Relaxed structures: Ba2BiTaO6

In Ba2BiTaO6, one Ta atom in 4 was replaced by Zr or W. All runs used one cell of 40 atoms, in which the atoms and the lattice relaxed.

Zr substituting for Ta in Ba2BiTaO6 (R-3), 1 in 4, spin-polarized, relaxed in r2SCAN (VASP):
{"group": "R-3", "cell": {"a": 12.194, "c": 14.752}, "sites": [["Ba", "6c", 0, 0, 0.2528], ["Ba", "18f", 0.001, 0.5, 0.7497], ["Bi", "3a", 0, 0, 0], ["Bi", "9e", 0, 0.5, 0], ["O", "18f", 0.0115, 0.7299, 0.7583], ["O", "18f", 0.0163, 0.2321, 0.7534], ["O", "18f", 0.049, 0.1586, 0.4188], ["O", "18f", 0.0681, 0.8863, 0.9115], ["Ta", "9d", 0, 0.5, 0.5], ["Zr", "3b", 0, 0, 0.5]]}

Zr substituting for Ta in Ba2BiTaO6 (R-3), 1 in 4, spin-polarized, relaxed in PBEsol (VASP):
{"group": "R-3", "cell": {"a": 12.141, "c": 14.627}, "sites": [["Ba", "6c", 0, 0, 0.2537], ["Ba", "18f", 0.0012, 0.5, 0.7494], ["Bi", "3a", 0, 0, 0], ["Bi", "9e", 0, 0.5, 0], ["O", "18f", 0.0116, 0.7265, 0.7581], ["O", "18f", 0.0167, 0.2288, 0.7529], ["O", "18f", 0.0454, 0.1578, 0.4185], ["O", "18f", 0.065, 0.8826, 0.9122], ["Ta", "9d", 0, 0.5, 0.5], ["Zr", "3b", 0, 0, 0.5]]}

W substituting for Ta in Ba2BiTaO6 (R-3), 1 in 4, spin-polarized, relaxed in r2SCAN (VASP):
{"group": "R-3", "cell": {"a": 12.207, "c": 14.65}, "sites": [["Ba", "6c", 0, 0, 0.2539], ["Ba", "18f", 0.0003, 0.5001, 0.2509], ["Bi", "3a", 0, 0, 0], ["Bi", "9e", 0, 0.5, 0], ["O", "18f", 0.0146, 0.23, 0.7555], ["O", "18f", 0.0161, 0.7309, 0.754], ["O", "18f", 0.0512, 0.1535, 0.4247], ["O", "18f", 0.0626, 0.8809, 0.9112], ["Ta", "9d", 0, 0.5, 0.5], ["W", "3b", 0, 0, 0.5]]}

W substituting for Ta in Ba2BiTaO6 (R-3), 1 in 4, spin-polarized, relaxed in PBEsol (VASP):
{"group": "R-3", "cell": {"a": 12.157, "c": 14.534}, "sites": [["Ba", "6c", 0, 0, 0.2521], ["Ba", "18f", 0.0006, 0.4996, 0.2519], ["Bi", "3a", 0, 0, 0], ["Bi", "9e", 0, 0.5, 0], ["O", "18f", 0.0139, 0.2269, 0.7563], ["O", "18f", 0.0183, 0.729, 0.7518], ["O", "18f", 0.0455, 0.1498, 0.4223], ["O", "18f", 0.058, 0.8763, 0.9113], ["Ta", "9d", 0, 0.5, 0.5], ["W", "3b", 0, 0, 0.5]]}
